HgZn2S3 (R3m)

HgZn2S3 was modelled from MgZn2S3 (R3m; itself made from ZnS by substitution) by replacing Mg by Hg.

r2SCAN: meta-GGA DFT (VASP), gave the structure
HSE06: hybrid DFT (VASP), at the r2SCAN geometry

Computing times, on virtual CPUs of a shared Intel Xeon server
Method | k-points | One run
r2SCAN (VASP) | 8×8×8 | 3.8 min on 2 CPUs
mBJ (VASP) | 8×8×8 | 4 min on 1 CPU
MS0 (VASP) | 8×8×8 | 4.9 min on 2 CPUs
HSE06 (VASP) | 4×4×4 | 4 min on 8 CPUs
DD-PBE0 (VASP) | 4×4×4 | 6.4 min on 4 CPUs
One run is the wall time to compute the 6-atom cell from scratch, at fixed geometry with those k-points, plus any analysis of its bands, orbitals and charges, which differs between methods. One run of DD-PBE0 (VASP) leaves out the run for its permittivity.

Spin-orbit coupling is left out of the properties listed below, though the crystal holds Hg. The formation energy's elemental references include the S8 molecule. For the thermal conductivity, force constants were fitted to randomly displaced supercells, with k-meshes of their own, for the phonons' Boltzmann equation with three-phonon, four-phonon and isotope scattering. The crystal is perfect, ordered and at its 0 K volume, and conduction and scattering by electrons are left out. With r2SCAN or PBEsol, half of about 90 measured crystals came within a fifth and nine in ten within a factor of 2, not counting the softest and most anharmonic, for which no value is given. Heat that tunnels between modes is added, by Wigner's formula. Where no program gave Born charges under r2SCAN, PBEsol's were used, which in eleven tests changed a value by up to 4%. A random alloy can conduct several times less than an ordered one, and tens of times less if its masses differ widely. A learned potential lacks long-range dipole forces, and is typically 10 to 25% from DFT.

data_HgZn2S3
_symmetry_space_group_name_H-M 'R3m'
_symmetry_Int_Tables_number 160
_cell_length_a 3.908
_cell_length_b 3.908
_cell_length_c 29.362
_cell_angle_alpha 90
_cell_angle_beta 90
_cell_angle_gamma 120
loop_
_atom_site_label
_atom_site_fract_x
_atom_site_fract_y
_atom_site_fract_z
Hg1 0 0 0.7745
S1 0 0 0.9175
S2 0 0 0.4801
S3 0 0 0.6888
Zn1 0 0 0.9969
Zn2 0 0 0.559

At 0 K, PBEsol in the program VASP finds no imaginary vibration at the zone centre.

Property | r2SCAN | HSE06
Band gap (eV) | 1.11 | 1.75
Formation energy (eV/atom) | −0.683 | n/a
Volume per atom (Å³) | 21.58 | n/a
Mean lattice thermal conductivity at 300 K (W/(m K)) | 2.2 | n/a

In r2SCAN the gap is direct; the valence edge is mainly S p; the conduction edge is mainly S s, Hg s and Zn s. LDA in the program Quantum ESPRESSO disagrees on the band gap, giving 0.46 eV. PBEsol in the program VASP disagrees on the band gap, giving 0.67 eV.